Tetragonal WRh2 from first principles

WRh2 was modelled from CrRh2 (I4/mmm) by replacing Cr by W.

How was it computed?
Our DFT code relaxed the cell in r2SCAN, with our DFT code's soft PAW datasets, plane waves to 500 eV, Gaussian smearing of 0.1 eV. That geometry also served for RPA@r2SCAN (VASP). A copy was also relaxed with the hybrid HSE06 (our DFT code) and PBEsol (our DFT code).

Computing times, on virtual CPUs of a shared AMD EPYC server
Method | k-points | One run
r2SCAN (our DFT code) | 14×14×14 | 41 s on 1 CPU
r2SCAN (VASP) | 14×14×14 | not given
PBEsol (our DFT code) | 14×14×14 | 28 s on 1 CPU
r2SCAN+rVV10 (VASP) | 14×14×14 | not given
TM (VASP) | 14×14×14 | not given
HSE12s (our DFT code) | 11×11×11 | 29 s on 6 CPUs
HSE06 (our DFT code) | 11×11×11 | 23 s on 6 CPUs
RPA@r2SCAN (VASP) | n/a | not given
One run is the wall time to compute the 3-atom cell from scratch, at fixed geometry with those k-points, plus any analysis of its bands, orbitals and charges, which differs between methods. The RPA's time for a cell covers about twenty starts of its program, on the primitive cell and several k-meshes, which count as one run.

The RPA's numerical error is about 5 meV per atom in a crystal with a clear gap and 15 in one without, or at times three times that, so it doesn't resolve smaller differences. The Fermi velocity is from interpolated bands, which at times puts it 10 to 20% too low. HSE06 tends to make a metal's bands too wide and its moments too large, so a GGA is often nearer to measurement. The density of states is a broadened average over interpolated bands, and can be 20% or more from the value at the Fermi level itself.

Where are the atoms?
The crystal is tetragonal (I4/mmm). Its primitive cell in extended XYZ format, in Å:
3
Lattice="0 -2.7619 0 -2.7619 0 0 1.3809 -1.3809 -5.6806" pbc="T T T"
W 0 0 0
Rh -1.381 -1.381 -1.837
Rh 0 -2.762 -3.844

What does the calculation predict?
Property | r2SCAN | HSE06 | PBEsol | RPA@r2SCAN
Formation energy (eV/atom) | −0.158 | −0.207 | −0.171 | −0.135
Volume per atom (Å³) | 14.44 | 14.24 | 14.24 | n/a
Bulk modulus (GPa) | 281 | 296 | 292 | n/a
Density of states at E_F (states/eV per atom) | 0.66 | 0.52 | 0.71 | n/a
Shear modulus (GPa) | 137 | 146 | 146 | n/a
Debye temperature from elasticity (K) | 414 | 425 | 425 | n/a
Highest phonon at Γ (cm⁻¹) | n/a | 228 | 231 | n/a
Mean Fermi velocity (10⁵ m/s) | 6.0 | 7.4 | 5.6 | n/a

It has no band gap in r2SCAN, and the states at the Fermi level are mainly Rh d and W d. It has none in HSE12s or HSE06 either.

What is known of its stability?
At 0 K, PBEsol finds no imaginary vibration at the zone centre.